Relaxed structures: TiGeO4

Biaxial strain was applied to TiGeO4 in the (001) plane. Positive strain is tensile. Indices refer to the conventional cell of the ordered crystal (I-4m2). The atoms and the rest of the lattice relaxed, so that the only stress is the imposed one.

TiGeO4 (I-4m2), relaxed in SCAN+rVV10 (VASP):
{"group": "I-4m2", "cell": {"a": 3.699, "c": 9.599}, "sites": [["Ge", "2c", 0, 0.5, 0.25], ["O", "4e", 0, 0, 0.209], ["O", "4f", 0, 0.5, 0.0534], ["Ti", "2a", 0, 0, 0]]}

TiGeO4 (I-4m2), -1% biaxial strain in the (001) plane, relaxed in HSE06 (VASP):
{"group": "I-4m2", "cell": {"a": 3.655, "c": 9.728}, "sites": [["Ge", "2c", 0, 0.5, 0.25], ["O", "4e", 0, 0, 0.2069], ["O", "4f", 0, 0.5, 0.055], ["Ti", "2a", 0, 0, 0]]}

TiGeO4 (I-4m2), -1% biaxial strain in the (001) plane, relaxed in SCAN+rVV10 (VASP):
{"group": "I-4m2", "cell": {"a": 3.662, "c": 9.71}, "sites": [["Ge", "2c", 0, 0.5, 0.25], ["O", "4e", 0, 0, 0.2079], ["O", "4f", 0, 0.5, 0.0545], ["Ti", "2a", 0, 0, 0]]}

TiGeO4 (I-4m2), -2% biaxial strain in the (001) plane, relaxed in HSE06 (VASP):
{"group": "I-4m2", "cell": {"a": 3.618, "c": 9.849}, "sites": [["Ge", "2c", 0, 0.5, 0.25], ["O", "4e", 0, 0, 0.2058], ["O", "4f", 0, 0.5, 0.0561], ["Ti", "2a", 0, 0, 0]]}

TiGeO4 (I-4m2), -2% biaxial strain in the (001) plane, relaxed in SCAN+rVV10 (VASP):
{"group": "I-4m2", "cell": {"a": 3.625, "c": 9.835}, "sites": [["Ge", "2c", 0, 0.5, 0.25], ["O", "4e", 0, 0, 0.2066], ["O", "4f", 0, 0.5, 0.0558], ["Ti", "2a", 0, 0, 0]]}

TiGeO4 (I-4m2), -3% biaxial strain in the (001) plane, relaxed in HSE06 (VASP):
{"group": "I-4m2", "cell": {"a": 3.582, "c": 9.978}, "sites": [["Ge", "2c", 0, 0.5, 0.25], ["O", "4e", 0, 0, 0.2046], ["O", "4f", 0, 0.5, 0.0572], ["Ti", "2a", 0, 0, 0]]}

TiGeO4 (I-4m2), -3% biaxial strain in the (001) plane, relaxed in PBEsol (Quantum ESPRESSO):
{"group": "I-4m2", "cell": {"a": 3.592, "c": 10.045}, "sites": [["Ge", "2c", 0, 0.5, 0.25], ["O", "4e", 0, 0, 0.2033], ["O", "4f", 0, 0.5, 0.0572], ["Ti", "2a", 0, 0, 0]]}

TiGeO4 (I-4m2), -3% biaxial strain in the (001) plane, relaxed in r2SCAN (VASP):
{"group": "I-4m2", "cell": {"a": 3.597, "c": 9.987}, "sites": [["Ge", "2c", 0, 0.5, 0.25], ["O", "4e", 0, 0, 0.2053], ["O", "4f", 0, 0.5, 0.0572], ["Ti", "2a", 0, 0, 0]]}

TiGeO4 (I-4m2), -3% biaxial strain in the (001) plane, relaxed in SCAN+rVV10 (VASP):
{"group": "I-4m2", "cell": {"a": 3.588, "c": 9.969}, "sites": [["Ge", "2c", 0, 0.5, 0.25], ["O", "4e", 0, 0, 0.2052], ["O", "4f", 0, 0.5, 0.0571], ["Ti", "2a", 0, 0, 0]]}

TiGeO4 (I-4m2), -3% biaxial strain in the (001) plane, other dimensions held, relaxed in HSE06 (VASP):
{"group": "I-4m2", "cell": {"a": 3.582, "c": 9.613}, "sites": [["Ge", "2c", 0, 0.5, 0.25], ["O", "4e", 0, 0, 0.2083], ["O", "4f", 0, 0.5, 0.0543], ["Ti", "2a", 0, 0, 0]]}

TiGeO4 (I-4m2), -3% biaxial strain in the (001) plane, other dimensions held, relaxed in PBEsol (Quantum ESPRESSO):
{"group": "I-4m2", "cell": {"a": 3.592, "c": 9.674}, "sites": [["Ge", "2c", 0, 0.5, 0.25], ["O", "4e", 0, 0, 0.2073], ["O", "4f", 0, 0.5, 0.0543], ["Ti", "2a", 0, 0, 0]]}

TiGeO4 (I-4m2), -3% biaxial strain in the (001) plane, other dimensions held, relaxed in r2SCAN (VASP):
{"group": "I-4m2", "cell": {"a": 3.597, "c": 9.629}, "sites": [["Ge", "2c", 0, 0.5, 0.25], ["O", "4e", 0, 0, 0.2091], ["O", "4f", 0, 0.5, 0.0543], ["Ti", "2a", 0, 0, 0]]}

TiGeO4 (I-4m2), -3% biaxial strain in the (001) plane, other dimensions held, relaxed in SCAN+rVV10 (VASP):
{"group": "I-4m2", "cell": {"a": 3.588, "c": 9.601}, "sites": [["Ge", "2c", 0, 0.5, 0.25], ["O", "4e", 0, 0, 0.2092], ["O", "4f", 0, 0.5, 0.054], ["Ti", "2a", 0, 0, 0]]}
